Relaxed structures: Bi2Sb2Se3Te3

One point defect at a time was put into a sheet of Bi2Sb2Se3Te3: Te-on-Se antisite (next to 1 Bi and 2 Sb); Te-on-Se antisite (next to 3 Bi and 3 Sb); Sb vacancy (next to 1 Se and 5 Te). The perfect cell has 20 atoms. Its lattice was held, and the atoms relaxed.

A sheet of Bi2Sb2Se3Te3, relaxed in PBE (VASP):
20
Lattice="7.37 4.2421 0 -7.37 4.2421 0 0 0 20.3207" pbc="T T F"
Te -2.418 4.242 6.448
Te 4.952 4.242 6.448
Te 1.234 2.121 6.6
Te 1.234 6.363 6.6
Sb -1.221 2.121 8.149
Sb -1.221 6.363 8.149
Bi -4.855 4.242 8.47
Bi 2.515 4.242 8.47
Te -0.049 4.242 10.259
Te 7.321 4.242 10.259
Se 3.657 2.121 10.36
Se 3.657 6.363 10.36
Bi 1.295 2.121 12.25
Sb -2.535 4.242 12.336
Sb 4.835 4.242 12.336
Bi 1.295 6.363 12.25
Se -1.344 2.121 13.731
Se -1.344 6.363 13.731
Se -4.819 4.242 13.834
Se 2.551 4.242 13.834

A neutral Te-on-Se antisite (next to 1 Bi and 2 Sb) in a sheet of Bi2Sb2Se3Te3, 20-atom cell, relaxed in PBE (VASP):
20
Lattice="7.37 4.2421 0 -7.37 4.2421 0 0 0 20.3207" pbc="T T F"
Te -2.418 4.239 6.44
Te 4.952 4.245 6.44
Te 1.222 2.121 6.598
Te 1.236 6.363 6.585
Sb -1.222 6.363 8.117
Sb -1.234 2.121 8.175
Bi -4.857 4.249 8.45
Bi 2.513 4.235 8.45
Se -3.676 2.121 10.313
Te -0.052 4.248 10.253
Te 7.318 4.236 10.253
Se 3.651 2.121 10.355
Bi 1.31 2.121 12.196
Sb -2.552 4.186 12.322
Sb 4.818 4.299 12.322
Bi 1.313 6.363 12.254
Se -1.361 2.121 13.727
Se -4.827 4.233 13.824
Se 2.543 4.251 13.824
Te -1.306 6.363 13.976

A neutral Te-on-Se antisite (next to 3 Bi and 3 Sb) in a sheet of Bi2Sb2Se3Te3, 20-atom cell, relaxed in PBE (VASP):
20
Lattice="7.37 4.2421 0 -7.37 4.2421 0 0 0 20.3207" pbc="T T F"
Te -2.422 4.229 6.437
Te 4.948 4.255 6.437
Te 1.207 6.363 6.443
Te 1.212 2.121 6.587
Sb -1.201 6.363 8.088
Sb -1.226 2.121 8.173
Bi -4.897 4.183 8.387
Bi 2.473 4.301 8.387
Te -0.051 4.243 10.266
Te 7.318 4.241 10.266
Te -3.639 6.363 10.325
Se 3.661 6.363 10.366
Bi 1.316 6.363 12.243
Bi 1.242 2.121 12.315
Sb -2.506 4.219 12.411
Sb 4.864 4.265 12.411
Se -1.326 6.363 13.766
Se -1.325 2.121 13.854
Se -4.825 4.234 13.856
Se 2.545 4.25 13.856

A neutral Sb vacancy (next to 1 Se and 5 Te) in a sheet of Bi2Sb2Se3Te3, 20-atom cell, relaxed in PBE (VASP):
19
Lattice="7.37 4.2421 0 -7.37 4.2421 0 0 0 20.3207" pbc="T T F"
Te 2.501 6.363 6.267
Te 5.031 3.504 6.645
Te -2.339 4.98 6.645
Te 1.1 2.121 6.655
Bi 2.619 4.229 8.37
Bi -4.751 4.255 8.37
Sb -1.149 2.121 8.481
Te 7.157 4.164 10.114
Te -0.213 4.32 10.114
Se 3.566 6.363 10.397
Se 3.498 2.121 10.478
Bi 1.127 2.121 12.102
Sb -2.624 4.245 12.291
Sb 4.746 4.24 12.291
Bi 1.285 6.363 12.399
Se -1.527 2.121 13.71
Se -1.42 6.363 13.717
Se 2.375 4.214 13.815
Se -4.995 4.27 13.815
